CaAg2SnGe (Cmcm)

This crystal was built from CaAg2Ge2 (I4/mmm) by replacing 50% of the Ge by Sn in an ordered pattern.

Method
Structure relaxed by r2SCAN in the program VASP. Relaxed separately: PBEsol (GPAW) and the machine-learned potential PET-OMat-S.

Computing times, on virtual CPUs of a shared Intel Xeon server
Method | k-points | One run
r2SCAN (VASP) | 7×6×7 | not given
r2SCAN (GPAW) | 7×6×7 | 9.7 min on 8 CPUs
PBEsol (GPAW) | 7×6×7 | 3.4 min on 8 CPUs
MS-PBEl (VASP) | 7×6×7 | not given
LAK (VASP) | 7×6×7 | not given
PET-OMat-S | n/a | under 1 s on 1 CPU
One run is the wall time to compute the 10-atom cell from scratch, at fixed geometry with those k-points, plus any analysis of its bands, orbitals and charges, which differs between methods.

The density of states is a broadened average over interpolated bands, and can be 20% or more from the value at the Fermi level itself.

Properties
Property | r2SCAN | PBEsol | PET-OMat-S
Formation energy (eV/atom) | −0.302 | −0.329 | −0.290
Volume per atom (Å³) | 22.52 | 21.92 | 23.22
Bulk modulus (GPa) | n/a | n/a | 55
Density of states within 0.4 eV of E_F (states/eV per atom) | 0.33 | 0.34 | n/a

It has no band gap in r2SCAN.

Stability
At 0 K, PET-OMat-S finds no imaginary vibration in a supercell of 80 atoms. Its r2SCAN energy of mixing from CaAg2Ge2 and CaAg2Sn2 in the I4/mmm structure is +13 meV/atom.

Structure
data_CaAg2SnGe
_symmetry_space_group_name_H-M 'Cmcm'
_symmetry_Int_Tables_number 63
_cell_length_a 6.385
_cell_length_b 11.284
_cell_length_c 6.25
_cell_angle_alpha 90
_cell_angle_beta 90
_cell_angle_gamma 90
loop_
_atom_site_label
_atom_site_fract_x
_atom_site_fract_y
_atom_site_fract_z
Ca1 0 0.7488 0.25
Sn1 0 0.3666 0.25
Ge1 0 0.1365 0.25
Ag1 0.2292 0 0